Relaxed structures: CdSiMoO6

A uniaxial stress strained CdSiMoO6 along [1-100]. Positive strain is tensile. Indices refer to the conventional cell of the ordered crystal (P312). The atoms and the rest of the lattice relaxed, so that the only stress is the imposed one.

CdSiMoO6 (P312), relaxed in PBEsol (VASP):
{"group": "P312", "cell": {"a": 4.934, "c": 4.788}, "sites": [["Cd", "1a", 0, 0, 0], ["Mo", "1f", "2/3", "1/3", 0.5], ["O", "6l", 0.0186, 0.3843, 0.2891], ["Si", "1d", "1/3", "2/3", 0.5]]}

CdSiMoO6 (P312), relaxed in BLYP (SIESTA):
{"group": "P312", "cell": {"a": 5.041, "c": 4.947}, "sites": [["Cd", "1a", 0, 0, 0], ["Mo", "1f", "2/3", "1/3", 0.5], ["O", "6l", 0.0178, 0.3858, 0.292], ["Si", "1d", "1/3", "2/3", 0.5]]}

CdSiMoO6 (P312), +1.2% uniaxial strain along [1-100], relaxed in PBEsol (VASP):
{"group": "C2", "cell": {"a": 4.905, "b": 8.648, "c": 4.773, "beta": 90.24}, "sites": [["Cd", "2a", 0, 0.0011, 0], ["Mo", "2b", 0, 0.3344, 0.5], ["O", "4c", 0.1262, 0.5093, 0.2902], ["O", "4c", 0.1734, 0.8065, 0.2879], ["O", "4c", 0.2003, 0.1836, 0.2885], ["Si", "2b", 0, 0.6658, 0.5]]}

CdSiMoO6 (P312), +1.2% uniaxial strain along [1-100], relaxed in BLYP (SIESTA):
{"group": "C2", "cell": {"a": 5.012, "b": 8.836, "c": 4.933, "beta": 90.19}, "sites": [["Cd", "2a", 0, 0.0016, 0], ["Mo", "2b", 0, 0.3344, 0.5], ["O", "4c", 0.1245, 0.5087, 0.293], ["O", "4c", 0.1754, 0.8058, 0.2907], ["O", "4c", 0.2011, 0.1846, 0.2916], ["Si", "2b", 0, 0.6658, 0.5]]}

CdSiMoO6 (P312), +2.4% uniaxial strain along [1-100], relaxed in PBEsol (VASP):
{"group": "C2", "cell": {"a": 4.877, "b": 8.751, "c": 4.76, "beta": 90.45}, "sites": [["Cd", "2a", 0, 0.0023, 0], ["Mo", "2b", 0, 0.3354, 0.5], ["O", "4c", 0.1276, 0.5092, 0.2914], ["O", "4c", 0.1735, 0.8051, 0.2867], ["O", "4c", 0.1994, 0.1844, 0.2879], ["Si", "2b", 0, 0.665, 0.5]]}

CdSiMoO6 (P312), +2.4% uniaxial strain along [1-100], relaxed in BLYP (SIESTA):
{"group": "C2", "cell": {"a": 4.982, "b": 8.941, "c": 4.922, "beta": 90.34}, "sites": [["Cd", "2a", 0, 0.0034, 0], ["Mo", "2b", 0, 0.3354, 0.5], ["O", "4c", 0.1262, 0.5086, 0.2941], ["O", "4c", 0.1759, 0.8044, 0.2896], ["O", "4c", 0.2007, 0.1852, 0.2913], ["Si", "2b", 0, 0.6649, 0.5]]}

CdSiMoO6 (P312), +3.6% uniaxial strain along [1-100], relaxed in PBEsol (VASP):
{"group": "C2", "cell": {"a": 4.849, "b": 8.853, "c": 4.748, "beta": 90.62}, "sites": [["Cd", "2a", 0, 0.0036, 0], ["Mo", "2b", 0, 0.3363, 0.5], ["O", "4c", 0.129, 0.5091, 0.2926], ["O", "4c", 0.1738, 0.8038, 0.2858], ["O", "4c", 0.1987, 0.185, 0.2874], ["Si", "2b", 0, 0.6641, 0.5]]}

CdSiMoO6 (P312), +3.6% uniaxial strain along [1-100], relaxed in BLYP (SIESTA):
{"group": "C2", "cell": {"a": 4.953, "b": 9.046, "c": 4.913, "beta": 90.43}, "sites": [["Cd", "2a", 0, 0.0054, 0], ["Mo", "2b", 0, 0.3363, 0.5], ["O", "4c", 0.1279, 0.5084, 0.2953], ["O", "4c", 0.1768, 0.8031, 0.2886], ["O", "4c", 0.2006, 0.1857, 0.291], ["Si", "2b", 0, 0.6639, 0.5]]}

CdSiMoO6 (P312), +3.6% uniaxial strain along [1-100], other dimensions held, relaxed in PBEsol (VASP):
{"group": "C2", "cell": {"a": 4.934, "b": 8.853, "c": 4.788, "beta": 90.0}, "sites": [["Cd", "2a", 0, 0.0032, 0], ["Mo", "2b", 0, 0.335, 0.5], ["O", "4c", 0.1279, 0.5088, 0.2936], ["O", "4c", 0.1765, 0.8046, 0.2892], ["O", "4c", 0.2013, 0.185, 0.2899], ["Si", "2b", 0, 0.6649, 0.5]]}

CdSiMoO6 (P312), +3.6% uniaxial strain along [1-100], other dimensions held, relaxed in BLYP (SIESTA):
{"group": "C2", "cell": {"a": 5.041, "b": 9.046, "c": 4.948, "beta": 90.0}, "sites": [["Cd", "2a", 0, 0.0045, 0], ["Mo", "2b", 0, 0.3351, 0.5], ["O", "4c", 0.1262, 0.5082, 0.296], ["O", "4c", 0.1787, 0.8038, 0.2917], ["O", "4c", 0.2022, 0.1859, 0.2928], ["Si", "2b", 0, 0.6647, 0.5]]}
